Magnetic moments of HfZr2Mn2Ge6 (Pmmn)

The starting structure is that of Hf3Cr2Ga6 (Pmmn), with Cr replaced by Mn, Ga replaced by Ge, and the Hf on one of its sites replaced by Zr.

VASP relaxed the atoms and the lattice in PBE, with PBE PAW potentials (Mn_pv, Ge_d, Zr_sv, Hf_pv), a 520 eV cutoff, Gaussian smearing of 0.1 eV and 5×4×3 k-points along the computed cell's own vectors. The spins are collinear and spin–orbit coupling is left out, so no moment has an orbital part. An atom's moment is the part within a sphere round it, so the atoms' moments needn't add up to the cell's. In a test, such moments on V to Ni lay typically 0.2 to 0.4 μB from measured ordered moments. In a test, a search of spin orders like the one below ended with antiparallel spins for three in four known antiferromagnets, and with parallel ones for seven in eight ferromagnets.

Computing times, on virtual CPUs of a shared server
Method | k-points | Work | Runs | Total CPU time
PBE (VASP) | 5×4×3 | 1 cell of 22 atoms, relaxed | 5 | 5.2 h
A total includes any relaxation, mostly from another method's geometry, and further runs for band edges, spin states, other properties or references, whose cells and meshes can differ.

The atoms moved far, or the cell changed much in shape, as it relaxed. So its bonds may not be those of the starting structure. The PBE formation energy is against the pure elements, each relaxed by the same method, and has no fitted corrections. In a test on known compounds, such values lay typically 0.05 eV per atom from measured enthalpies, and over 0.18 in one case of ten. It doesn't show whether the crystal is stable against other compounds.

The crystal is orthorhombic, Pmmn (No. 59, origin choice 1), with a = 5.365 Å, b = 7.940 Å, c = 8.789 Å. These and the sites are of the conventional cell, and the computed one has 22 atoms.

Element | Site | Position | Spin moment in PBE (μB)
Mn | 4d | 1/4, 1/4, 1/2 | 2.04
Ge | 4e | 0, 0.3423, 0.7289 | −0.02
Ge | 2a | 0, 0, 0.3969 | −0.05
Ge | 2b | 0, 1/2, 0.4067 | −0.06
Ge | 4f | 0.2464, 0, 0.9991 | 0.01
Zr | 4e | 0, 0.2550, 0.1679 | −0.02
Hf | 2a | 0, 0, 0.7107 | −0.11

Net spin moment of the 22-atom cell: PBE gives 7.61 μB
Formation energy: PBE gives −0.428 eV/atom
Volume: PBE gives 17.02 Å³ per atom

In PBE the state given has parallel spins, and no gap or one of under 0.1 eV. Its spins started with sizes of 4 μB on Mn. The crystal was first relaxed from a start with parallel spins, and two other patterns of signs were then tried at that geometry. The first state is the one given. The nearest other had antiparallel spins that cancel, and lay 48 meV per atom of Mn above it. An order that wasn't tried may lie lower. The relaxation kept the symmetry of the atoms and their starting spins. Any distortions of under 0.02 Å were then averaged out.